Relaxed structures: Cs2CdPbBr6

Biaxial strain was applied to Cs2CdPbBr6 in the (001) plane. Positive strain is tensile. The atoms and the rest of the lattice relaxed, so that the only stress is the imposed one.

Cs2CdPbBr6 (Fm-3m), unstable to distortion according to a learned potential, relaxed in PBE+D3(BJ) (CP2K):
{"group": "Fm-3m", "cell": {"a": 11.483}, "sites": [["Br", "24e", 0, 0, 0.241], ["Cd", "4a", 0, 0, 0], ["Cs", "8c", 0.25, 0.25, 0.25], ["Pb", "4b", 0, 0, 0.5]]}

Cs2CdPbBr6 (Fm-3m), -2% biaxial strain in the (001) plane, relaxed in PBEsol (Quantum ESPRESSO):
{"group": "I4/mmm", "cell": {"a": 7.856, "c": 11.464}, "sites": [["Br", "4e", 0, 0, 0.2429], ["Br", "8h", 0.2409, 0.2409, 0], ["Cd", "2a", 0, 0, 0], ["Cs", "4d", 0, 0.5, 0.25], ["Pb", "2b", 0, 0, 0.5]]}

Cs2CdPbBr6 (Fm-3m), -2% biaxial strain in the (001) plane, relaxed in PBE+D3(BJ) (CP2K):
{"group": "I4/mmm", "cell": {"a": 7.957, "c": 11.607}, "sites": [["Br", "4e", 0, 0, 0.2426], ["Br", "8h", 0.2406, 0.2406, 0], ["Cd", "2a", 0, 0, 0], ["Cs", "4d", 0, 0.5, 0.25], ["Pb", "2b", 0, 0, 0.5]]}

Cs2CdPbBr6 (Fm-3m), -1% biaxial strain in the (001) plane, relaxed in PBEsol (Quantum ESPRESSO):
{"group": "I4/mmm", "cell": {"a": 7.937, "c": 11.4}, "sites": [["Br", "4e", 0, 0, 0.2421], ["Br", "8h", 0.2411, 0.2411, 0], ["Cd", "2a", 0, 0, 0], ["Cs", "4d", 0, 0.5, 0.25], ["Pb", "2b", 0, 0, 0.5]]}

Cs2CdPbBr6 (Fm-3m), -1% biaxial strain in the (001) plane, relaxed in PBE+D3(BJ) (CP2K):
{"group": "I4/mmm", "cell": {"a": 8.038, "c": 11.544}, "sites": [["Br", "4e", 0, 0, 0.2418], ["Br", "8h", 0.2408, 0.2408, 0], ["Cd", "2a", 0, 0, 0], ["Cs", "4d", 0, 0.5, 0.25], ["Pb", "2b", 0, 0, 0.5]]}

Cs2CdPbBr6 (Fm-3m), +1% biaxial strain in the (001) plane, relaxed in PBEsol (Quantum ESPRESSO):
{"group": "I4/mmm", "cell": {"a": 8.097, "c": 11.278}, "sites": [["Br", "4e", 0, 0, 0.2406], ["Br", "8h", 0.2416, 0.2416, 0], ["Cd", "2a", 0, 0, 0], ["Cs", "4d", 0, 0.5, 0.25], ["Pb", "2b", 0, 0, 0.5]]}

Cs2CdPbBr6 (Fm-3m), +1% biaxial strain in the (001) plane, relaxed in PBE+D3(BJ) (CP2K):
{"group": "I4/mmm", "cell": {"a": 8.201, "c": 11.425}, "sites": [["Br", "4e", 0, 0, 0.2403], ["Br", "8h", 0.2414, 0.2414, 0], ["Cd", "2a", 0, 0, 0], ["Cs", "4d", 0, 0.5, 0.25], ["Pb", "2b", 0, 0, 0.5]]}

Cs2CdPbBr6 (Fm-3m), +2% biaxial strain in the (001) plane, relaxed in PBEsol (Quantum ESPRESSO):
{"group": "I4/mmm", "cell": {"a": 8.177, "c": 11.222}, "sites": [["Br", "4e", 0, 0, 0.2398], ["Br", "8h", 0.242, 0.242, 0], ["Cd", "2a", 0, 0, 0], ["Cs", "4d", 0, 0.5, 0.25], ["Pb", "2b", 0, 0, 0.5]]}

Cs2CdPbBr6 (Fm-3m), +2% biaxial strain in the (001) plane, relaxed in PBE+D3(BJ) (CP2K):
{"group": "I4/mmm", "cell": {"a": 8.282, "c": 11.37}, "sites": [["Br", "4e", 0, 0, 0.2395], ["Br", "8h", 0.2417, 0.2417, 0], ["Cd", "2a", 0, 0, 0], ["Cs", "4d", 0, 0.5, 0.25], ["Pb", "2b", 0, 0, 0.5]]}

Cs2CdPbBr6 (Fm-3m), +2% biaxial strain in the (001) plane, other dimensions held, relaxed in PBEsol (Quantum ESPRESSO):
{"group": "I4/mmm", "cell": {"a": 8.177, "c": 11.337}, "sites": [["Br", "4e", 0, 0, 0.2401], ["Br", "8h", 0.2417, 0.2417, 0], ["Cd", "2a", 0, 0, 0], ["Cs", "4d", 0, 0.5, 0.25], ["Pb", "2b", 0, 0, 0.5]]}

Cs2CdPbBr6 (Fm-3m), +2% biaxial strain in the (001) plane, other dimensions held, relaxed in PBE+D3(BJ) (CP2K):
{"group": "I4/mmm", "cell": {"a": 8.282, "c": 11.483}, "sites": [["Br", "4e", 0, 0, 0.2398], ["Br", "8h", 0.2414, 0.2414, 0], ["Cd", "2a", 0, 0, 0], ["Cs", "4d", 0, 0.5, 0.25], ["Pb", "2b", 0, 0, 0.5]]}
